Relaxed structures: IrPdSi2

Films of IrPdSi2 were cut with (001), (010) or (110) faces. Each has the bulk's composition, and bare surfaces. Indices refer to the conventional cell of the ordered crystal (P21/m). The in-plane lattice was held at the bulk's, and all atoms relaxed.

IrPdSi2 (P21/m), relaxed in r2SCAN:
{"group": "P2_1/m", "cell": {"a": 5.453, "b": 3.517, "c": 6.082, "beta": 90.7}, "sites": [["Ir", "2e", 0.0018, 0.25, 0.8002], ["Pd", "2e", 0.4991, 0.75, 0.3013], ["Si", "2e", 0.1638, 0.25, 0.4245], ["Si", "2e", 0.3027, 0.75, 0.9208]]}

The (001) surface of IrPdSi2 (P21/m), 12.1 Å film, relaxed in r2SCAN:
16
Lattice="5.4532 0 0 0 3.5166 0 0 0 24.1287" pbc="T T F"
Si 3.851 0.879 6.718
Ir 5.319 2.637 7.248
Pd 2.605 2.637 7.828
Si 0.899 0.879 8.527
Si 4.487 2.637 9.47
Pd 2.68 0.879 10.27
Ir 5.399 0.879 10.816
Si 1.571 2.637 11.58
Si 3.75 0.879 12.549
Ir 5.375 2.637 13.313
Pd 2.641 2.637 13.859
Si 0.835 0.879 14.659
Si 4.422 2.637 15.602
Pd 2.716 0.879 16.3
Ir 0.003 0.879 16.881
Si 1.47 2.637 17.41

The (001) surface of IrPdSi2 (P21/m), 12.1 Å film, relaxed in PBEsol:
16
Lattice="5.4272 0 0 0 3.5052 0 0 0 24.1287" pbc="T T F"
Si 3.809 0.876 6.753
Ir 5.29 2.629 7.264
Pd 2.581 2.629 7.862
Si 0.897 0.876 8.543
Si 4.453 2.629 9.49
Pd 2.681 0.876 10.264
Ir 5.382 0.876 10.831
Si 1.576 2.629 11.576
Si 3.72 0.876 12.553
Ir 5.341 2.629 13.297
Pd 2.616 2.629 13.864
Si 0.843 0.876 14.639
Si 4.399 2.629 15.585
Pd 2.716 0.876 16.267
Ir 0.006 0.876 16.865
Si 1.487 2.629 17.376

The (010) surface of IrPdSi2 (P21/m), 10.5 Å film, relaxed in r2SCAN:
24
Lattice="6.0823 -0.0042 0 -0.0629 5.4528 0 0 0 21.7622" pbc="T T F"
Si 5.762 1.646 6.626
Si 3.32 4.511 6.585
Pd 1.824 2.627 6.689
Ir 1.174 5.33 6.669
Pd 4.23 2.708 8.229
Ir 4.795 5.44 8.158
Si 2.568 0.889 8.255
Si 0.424 3.767 8.265
Si 5.581 1.637 9.977
Si 3.456 4.549 9.987
Ir 1.156 5.441 10.024
Pd 1.797 2.72 10.052
Ir 4.864 0.008 11.738
Pd 4.222 2.729 11.71
Si 2.563 0.899 11.775
Si 0.438 3.812 11.786
Si 5.595 1.681 13.497
Pd 1.789 2.741 13.533
Si 3.451 4.559 13.507
Ir 1.224 0.009 13.605
Ir 4.846 0.118 15.093
Pd 4.195 2.822 15.074
Si 0.258 3.802 15.136
Si 2.699 0.937 15.177

The (010) surface of IrPdSi2 (P21/m), 10.5 Å film, relaxed in PBEsol:
24
Lattice="6.0515 -0.0001 0 -0.0589 5.4269 0 0 0 21.7622" pbc="T T F"
Si 5.718 1.665 6.628
Si 3.316 4.498 6.593
Pd 1.818 2.621 6.691
Ir 1.163 5.313 6.671
Ir 4.84 0.006 8.175
Pd 4.197 2.718 8.241
Si 2.545 0.905 8.268
Si 0.434 3.751 8.28
Si 5.546 1.647 9.978
Si 3.443 4.523 9.987
Ir 1.142 5.407 10.028
Pd 1.803 2.694 10.052
Ir 4.851 0.02 11.734
Pd 4.189 2.733 11.71
Si 2.55 0.903 11.775
Si 0.446 3.78 11.784
Si 5.558 1.676 13.482
Pd 1.795 2.709 13.521
Si 3.448 4.522 13.494
Ir 1.152 5.42 13.587
Ir 4.83 0.114 15.091
Pd 4.175 2.806 15.072
Si 0.275 3.762 15.134
Si 2.677 0.929 15.169

The (110) surface of IrPdSi2 (P21/m), 8.8 Å film, relaxed in r2SCAN:
24
Lattice="6.0823 -0.0036 0 -0.0629 6.4884 0 0 0 21.3348" pbc="T T F"
Si 3.241 3.983 6.671
Ir 1.134 4.635 7.144
Pd 4.246 1.703 7.235
Si 0.387 2.477 7.571
Si 5.634 6.335 7.687
Ir 4.79 4.137 8.384
Pd 1.792 0.698 8.587
Si 2.538 4.895 8.965
Si 3.459 2.38 9.475
Ir 1.156 3.131 9.874
Pd 4.217 6.431 9.906
Si 0.45 0.815 10.586
Si 5.511 4.52 10.749
Pd 1.681 5.393 11.429
Ir 4.805 2.204 11.461
Si 2.502 2.954 11.86
Si 3.423 0.439 12.37
Pd 4.169 4.637 12.747
Ir 1.171 1.198 12.951
Si 0.264 5.488 13.648
Si 5.574 2.857 13.764
Pd 1.715 3.631 14.1
Ir 4.826 0.7 14.191
Si 2.719 1.352 14.663

The (110) surface of IrPdSi2 (P21/m), 8.8 Å film, relaxed in PBEsol:
24
Lattice="6.0515 -0.0001 0 -0.0589 6.4605 0 0 0 21.3348" pbc="T T F"
Si 3.23 3.926 6.695
Ir 1.132 4.632 7.16
Pd 4.209 1.691 7.26
Si 0.401 2.462 7.569
Si 5.59 6.308 7.723
Ir 4.786 4.11 8.416
Pd 1.794 0.697 8.568
Si 2.53 4.876 8.988
Si 3.435 2.362 9.477
Ir 1.137 3.105 9.879
Pd 4.178 6.411 9.924
Si 0.45 0.796 10.561
Si 5.484 4.519 10.774
Pd 1.697 5.365 11.411
Ir 4.796 2.21 11.456
Si 2.499 2.953 11.858
Si 3.403 0.439 12.347
Pd 4.14 4.618 12.767
Ir 1.148 1.205 12.919
Si 0.285 5.467 13.612
Si 5.533 2.853 13.765
Pd 1.725 3.624 14.075
Ir 4.802 0.683 14.174
Si 2.704 1.389 14.64
